Relaxed structures: TaSi5C6

In TaSi5C6, one Si atom in 20 (site 4 of 5) was replaced by Al or Ga. All runs used one cell of 48 atoms, in which the atoms and the lattice relaxed.

TaSi5C6 (P3m1), relaxed in PBEsol (VASP):
{"group": "P3m1", "cell": {"a": 3.118, "c": 15.629}, "sites": [["C", "1a", 0, 0, 0.1344], ["C", "1a", 0, 0, 0.6163], ["C", "1b", "1/3", "2/3", 0.2946], ["C", "1b", "1/3", "2/3", 0.9739], ["C", "1c", "2/3", "1/3", 0.4552], ["C", "1c", "2/3", "1/3", 0.7759], ["Si", "1a", 0, 0, 0.0116], ["Si", "1a", 0, 0, 0.4944], ["Si", "1b", "1/3", "2/3", 0.1728], ["Si", "1c", "2/3", "1/3", 0.3334], ["Si", "1c", "2/3", "1/3", 0.6551], ["Ta", "1b", "1/3", "2/3", 0.8362]]}

TaSi5C6 (P3m1), relaxed in r2SCAN+rVV10 (VASP):
{"group": "P3m1", "cell": {"a": 3.116, "c": 15.621}, "sites": [["C", "1a", 0, 0, 0.4551], ["C", "1a", 0, 0, 0.7753], ["C", "1b", "1/3", "2/3", 0.1346], ["C", "1b", "1/3", "2/3", 0.6161], ["C", "1c", "2/3", "1/3", 0.2947], ["C", "1c", "2/3", "1/3", 0.9744], ["Si", "1a", 0, 0, 0.3335], ["Si", "1a", 0, 0, 0.6549], ["Si", "1b", "1/3", "2/3", 0.012], ["Si", "1b", "1/3", "2/3", 0.4943], ["Si", "1c", "2/3", "1/3", 0.173], ["Ta", "1c", "2/3", "1/3", 0.8361]]}

Al substituting for Si (site 4 of 5) in TaSi5C6 (P3m1), 1 in 20, relaxed in PBEsol (VASP):
{"group": "P3m1", "cell": {"a": 6.258, "c": 15.623}, "sites": [["Al", "1a", 0, 0, 0.5068], ["C", "1a", 0, 0, 0.377], ["C", "1a", 0, 0, 0.8659], ["C", "1b", "1/3", "2/3", 0.224], ["C", "1b", "1/3", "2/3", 0.5441], ["C", "1c", "2/3", "1/3", 0.0265], ["C", "1c", "2/3", "1/3", 0.7078], ["C", "3d", 0.0005, 0.5003, 0.8663], ["C", "3d", 0.1666, 0.3332, 0.0271], ["C", "3d", 0.1667, 0.3333, 0.7054], ["C", "3d", 0.3339, 0.1669, 0.2222], ["C", "3d", 0.3443, 0.1722, 0.546], ["C", "3d", 0.5003, 0.0006, 0.3831], ["Si", "1a", 0, 0, 0.9878], ["Si", "1b", "1/3", "2/3", 0.3475], ["Si", "1b", "1/3", "2/3", 0.6658], ["Si", "1c", "2/3", "1/3", 0.8273], ["Si", "3d", 0.0005, 0.5002, 0.9879], ["Si", "3d", 0.1668, 0.3335, 0.8262], ["Si", "3d", 0.332, 0.166, 0.3463], ["Si", "3d", 0.3356, 0.1678, 0.6656], ["Si", "3d", 0.5023, 0.0046, 0.5078], ["Ta", "1c", "2/3", "1/3", 0.1626], ["Ta", "3d", 0.1671, 0.3343, 0.1635]]}

Ga substituting for Si (site 4 of 5) in TaSi5C6 (P3m1), 1 in 20, relaxed in PBEsol (VASP):
{"group": "P3m1", "cell": {"a": 6.26, "c": 15.631}, "sites": [["C", "1a", 0, 0, 0.376], ["C", "1a", 0, 0, 0.8659], ["C", "1b", "1/3", "2/3", 0.2239], ["C", "1b", "1/3", "2/3", 0.544], ["C", "1c", "2/3", "1/3", 0.0264], ["C", "1c", "2/3", "1/3", 0.7082], ["C", "3d", 0.0006, 0.5003, 0.8663], ["C", "3d", 0.1666, 0.3332, 0.027], ["C", "3d", 0.1667, 0.3333, 0.7054], ["C", "3d", 0.3341, 0.1671, 0.222], ["C", "3d", 0.3469, 0.1734, 0.5465], ["C", "3d", 0.5003, 0.0006, 0.3831], ["Ga", "1a", 0, 0, 0.5072], ["Si", "1a", 0, 0, 0.9878], ["Si", "1b", "1/3", "2/3", 0.3473], ["Si", "1b", "1/3", "2/3", 0.6658], ["Si", "1c", "2/3", "1/3", 0.8275], ["Si", "3d", 0.0006, 0.5003, 0.9879], ["Si", "3d", 0.1668, 0.3335, 0.8263], ["Si", "3d", 0.3323, 0.1661, 0.3459], ["Si", "3d", 0.3359, 0.168, 0.666], ["Si", "3d", 0.5022, 0.0044, 0.5077], ["Ta", "1c", "2/3", "1/3", 0.1624], ["Ta", "3d", 0.1671, 0.3343, 0.1634]]}

Ga substituting for Si (site 4 of 5) in TaSi5C6 (P3m1), 1 in 20, relaxed in r2SCAN+rVV10 (VASP):
{"group": "P3m1", "cell": {"a": 6.256, "c": 15.623}, "sites": [["C", "1a", 0, 0, 0.3759], ["C", "1a", 0, 0, 0.8657], ["C", "1b", "1/3", "2/3", 0.2243], ["C", "1b", "1/3", "2/3", 0.5443], ["C", "1c", "2/3", "1/3", 0.0259], ["C", "1c", "2/3", "1/3", 0.7081], ["C", "3d", 0.0006, 0.5003, 0.8661], ["C", "3d", 0.1666, 0.3333, 0.0267], ["C", "3d", 0.1667, 0.3333, 0.7054], ["C", "3d", 0.3343, 0.1671, 0.2223], ["C", "3d", 0.3476, 0.1738, 0.5467], ["C", "3d", 0.5003, 0.0006, 0.3833], ["Ga", "1a", 0, 0, 0.5074], ["Si", "1a", 0, 0, 0.9873], ["Si", "1b", "1/3", "2/3", 0.3476], ["Si", "1b", "1/3", "2/3", 0.6658], ["Si", "1c", "2/3", "1/3", 0.8272], ["Si", "3d", 0.0005, 0.5002, 0.9874], ["Si", "3d", 0.1668, 0.3336, 0.826], ["Si", "3d", 0.3321, 0.166, 0.3461], ["Si", "3d", 0.336, 0.168, 0.6659], ["Si", "3d", 0.5023, 0.0046, 0.5079], ["Ta", "1c", "2/3", "1/3", 0.1625], ["Ta", "3d", 0.1671, 0.3342, 0.1636]]}
